Relaxed structures: Zr3CN

The outermost plane of C on both faces of a (0001) film of Zr3CN was replaced by B, O or Si. The film has 20 atoms in its cell. They relaxed, at the in-plane lattice that an earlier step gave it.

A (0001) film of Zr3CN, about 10 Å thick, relaxed in PBEsol (Quantum ESPRESSO):
20
Lattice="5.6515 0 0 -2.8258 4.8944 0 0 0 23.331" pbc="T T F"
C 0 3.263 7.114
Zr 3.796 0.09 7.787
Zr 1.006 1.562 7.787
Zr 3.675 3.242 7.787
N 0 0 8.964
N 2.826 1.631 9.079
Zr 1.824 0.015 10.348
Zr 4.726 1.572 10.348
Zr 1.927 3.307 10.348
C 0 3.263 11.557
C 0 0 11.774
Zr 0.925 1.691 12.983
Zr -1.824 3.248 12.983
Zr 0.899 4.85 12.983
N 2.826 1.631 14.252
N 0 3.263 14.367
Zr 1.976 0.021 15.544
Zr 4.645 1.701 15.544
Zr 1.856 3.173 15.544
C 0 0 16.217

A (0001) film of Zr3CN, about 10 Å thick, with B for the outermost C, relaxed in PBEsol (Quantum ESPRESSO):
20
Lattice="5.6515 0 0 -2.8258 4.8944 0 0 0 22.1065" pbc="T T F"
B 0 3.263 6.216
Zr 3.819 0.141 7.176
Zr 1.038 1.517 7.176
Zr 3.621 3.237 7.176
N 0 0 8.336
N 2.826 1.631 8.465
Zr -0.913 1.588 9.724
Zr 1.907 3.31 9.724
Zr -0.994 4.891 9.724
C 0 3.263 10.971
C 0 0 11.136
Zr 0.913 1.675 12.382
Zr -1.832 3.266 12.382
Zr 0.919 4.847 12.382
N 2.826 1.631 13.641
N 0 3.263 13.771
Zr 2.031 0.026 14.931
Zr 4.613 1.746 14.931
Zr 1.833 3.122 14.931
B 0 0 15.89

A (0001) film of Zr3CN, about 10 Å thick, with O for the outermost C, relaxed in PBEsol (Quantum ESPRESSO):
20
Lattice="5.6515 0 0 -2.8258 4.8944 0 0 0 22.1065" pbc="T T F"
O 0 3.263 6.277
Zr 0.943 1.665 7.222
Zr -1.855 3.245 7.222
Zr 0.912 4.878 7.222
N 0 0 8.331
N 2.826 1.631 8.434
Zr 1.832 0.003 9.717
Zr 4.733 1.585 9.717
Zr 1.912 3.306 9.717
C 0 3.263 10.958
C 0 0 11.149
Zr 0.919 1.678 12.39
Zr -1.832 3.26 12.39
Zr 0.914 4.851 12.39
N 2.826 1.631 13.673
N 0 3.263 13.776
Zr 1.855 0.018 14.885
Zr 4.709 1.597 14.885
Zr 1.914 3.279 14.885
O 0 0 15.83

A (0001) film of Zr3CN, about 10 Å thick, with Si for the outermost C, relaxed in PBEsol (Quantum ESPRESSO):
20
Lattice="5.6515 0 0 -2.8258 4.8944 0 0 0 22.1065" pbc="T T F"
Si 0 3.263 5.428
Zr 3.768 0.069 7.214
Zr 1.001 1.597 7.214
Zr 3.708 3.229 7.214
N 0 0 8.296
N 2.826 1.631 8.451
Zr -0.913 1.593 9.722
Zr 1.903 3.308 9.722
Zr -0.99 4.888 9.722
C 0 3.263 10.986
C 0 0 11.12
Zr 0.913 1.67 12.385
Zr -1.836 3.269 12.385
Zr 0.923 4.85 12.385
N 2.826 1.631 13.655
N 0 3.263 13.81
Zr 1.944 0.034 14.893
Zr 4.651 1.666 14.893
Zr 1.883 3.194 14.893
Si 0 0 16.679
